Relaxed structures: ScGaInAlN4

In ScGaInAlN4, every Al atom was replaced by B or Y. Each began in the structure of ScGaInAlN4, and the atoms and the lattice relaxed within its symmetry.

ScGaInAlN4 (Pm), relaxed in r2SCAN (VASP):
{"group": "Pm", "cell": {"a": 5.315, "b": 3.322, "c": 5.824, "beta": 90.14}, "sites": [["Al", "1a", 0.0024, 0, 0.9954], ["Ga", "1a", 0.5016, 0, 0.6761], ["In", "1b", 0.9979, 0.5, 0.5039], ["N", "1a", 0.358, 0, 0.9847], ["N", "1a", 0.8669, 0, 0.6982], ["N", "1b", 0.4079, 0.5, 0.511], ["N", "1b", 0.898, 0.5, 0.1405], ["Sc", "1b", 0.4945, 0.5, 0.1569]]}

ScGaInAlN4 (Pm), relaxed in PBEsol (VASP):
{"group": "Pm", "cell": {"a": 5.301, "b": 3.315, "c": 5.808, "beta": 90.18}, "sites": [["Al", "1a", 0.0021, 0, 0.9957], ["Ga", "1a", 0.5015, 0, 0.676], ["In", "1b", 0.9984, 0.5, 0.5032], ["N", "1a", 0.3599, 0, 0.9857], ["N", "1a", 0.8668, 0, 0.6968], ["N", "1b", 0.4079, 0.5, 0.5108], ["N", "1b", 0.8959, 0.5, 0.1408], ["Sc", "1b", 0.4947, 0.5, 0.1577]]}

ScGaInAlN4 (Pm), relaxed in LAK (VASP):
{"group": "Pm", "cell": {"a": 5.364, "b": 3.35, "c": 5.873, "beta": 90.06}, "sites": [["Al", "1a", 0.0027, 0, 0.9958], ["Ga", "1a", 0.5017, 0, 0.6751], ["In", "1b", 0.9981, 0.5, 0.5055], ["N", "1a", 0.3566, 0, 0.984], ["N", "1a", 0.8669, 0, 0.7002], ["N", "1b", 0.4081, 0.5, 0.5098], ["N", "1b", 0.8986, 0.5, 0.141], ["Sc", "1b", 0.4946, 0.5, 0.1552]]}

ScGaInAlN4 (Pm), relaxed in HSE06 (VASP):
{"group": "Pm", "cell": {"a": 5.302, "b": 3.32, "c": 5.81, "beta": 90.14}, "sites": [["Al", "1a", 0.0023, 0, 0.995], ["Ga", "1a", 0.5017, 0, 0.6758], ["In", "1b", 0.9983, 0.5, 0.5044], ["N", "1a", 0.359, 0, 0.985], ["N", "1a", 0.8672, 0, 0.6968], ["N", "1b", 0.4073, 0.5, 0.511], ["N", "1b", 0.8973, 0.5, 0.1416], ["Sc", "1b", 0.4941, 0.5, 0.1571]]}

ScGaInBN4 (Pm), unstable to distortion according to a learned potential, relaxed in PBEsol (VASP):
{"group": "Pm", "cell": {"a": 5.05, "b": 3.205, "c": 5.656, "beta": 90.78}, "sites": [["B", "1a", 0.0161, 0, 0.9763], ["Ga", "1a", 0.5031, 0, 0.6892], ["In", "1b", 0.9923, 0.5, 0.5001], ["N", "1a", 0.3152, 0, 0.9834], ["N", "1a", 0.8826, 0, 0.7343], ["N", "1b", 0.4233, 0.5, 0.5121], ["N", "1b", 0.9079, 0.5, 0.1198], ["Sc", "1b", 0.4867, 0.5, 0.1515]]}

ScGaInBN4 (Pm), unstable to distortion according to a learned potential, relaxed in HSE06 (VASP):
{"group": "Pm", "cell": {"a": 5.034, "b": 3.229, "c": 5.657, "beta": 90.79}, "sites": [["B", "1a", 0.0172, 0, 0.9744], ["Ga", "1a", 0.5026, 0, 0.6877], ["In", "1b", 0.9917, 0.5, 0.5024], ["N", "1a", 0.3161, 0, 0.9822], ["N", "1a", 0.8833, 0, 0.7333], ["N", "1b", 0.4234, 0.5, 0.5128], ["N", "1b", 0.9084, 0.5, 0.1228], ["Sc", "1b", 0.4844, 0.5, 0.151]]}

ScGaInYN4 (Pm), relaxed in r2SCAN (VASP):
{"group": "Pm", "cell": {"a": 5.496, "b": 3.517, "c": 6.134, "beta": 90.9}, "sites": [["Ga", "1a", 0.4992, 0, 0.328], ["In", "1b", 0.9946, 0.5, 0.5023], ["N", "1a", 0.4165, 0, 0.0057], ["N", "1a", 0.8505, 0, 0.3506], ["N", "1b", 0.3918, 0.5, 0.4767], ["N", "1b", 0.8771, 0.5, 0.8308], ["Sc", "1b", 0.5016, 0.5, 0.8243], ["Y", "1a", 0.9957, 0, 0.0149]]}

ScGaInYN4 (Pm), relaxed in PBEsol (VASP):
{"group": "Pm", "cell": {"a": 5.469, "b": 3.497, "c": 6.104, "beta": 90.96}, "sites": [["Ga", "1a", 0.4986, 0, 0.3277], ["In", "1b", 0.9952, 0.5, 0.503], ["N", "1a", 0.4163, 0, 0.0045], ["N", "1a", 0.8507, 0, 0.35], ["N", "1b", 0.3927, 0.5, 0.4772], ["N", "1b", 0.876, 0.5, 0.8318], ["Sc", "1b", 0.5012, 0.5, 0.8241], ["Y", "1a", 0.9965, 0, 0.015]]}

ScGaInYN4 (Pm), relaxed in LAK (VASP):
{"group": "Pm", "cell": {"a": 5.57, "b": 3.552, "c": 6.176, "beta": 90.58}, "sites": [["Ga", "1a", 0.5004, 0, 0.329], ["In", "1b", 0.9957, 0.5, 0.5001], ["N", "1a", 0.4139, 0, 0.0073], ["N", "1a", 0.851, 0, 0.3485], ["N", "1b", 0.3921, 0.5, 0.4799], ["N", "1b", 0.8763, 0.5, 0.8301], ["Sc", "1b", 0.5027, 0.5, 0.8264], ["Y", "1a", 0.9951, 0, 0.012]]}

ScGaInYN4 (Pm), relaxed in HSE06 (VASP):
{"group": "Pm", "cell": {"a": 5.48, "b": 3.51, "c": 6.119, "beta": 90.79}, "sites": [["Ga", "1a", 0.4999, 0, 0.3283], ["In", "1b", 0.9944, 0.5, 0.502], ["N", "1a", 0.4154, 0, 0.0058], ["N", "1a", 0.8518, 0, 0.3501], ["N", "1b", 0.3916, 0.5, 0.4776], ["N", "1b", 0.8772, 0.5, 0.8307], ["Sc", "1b", 0.5017, 0.5, 0.8248], ["Y", "1a", 0.9952, 0, 0.014]]}
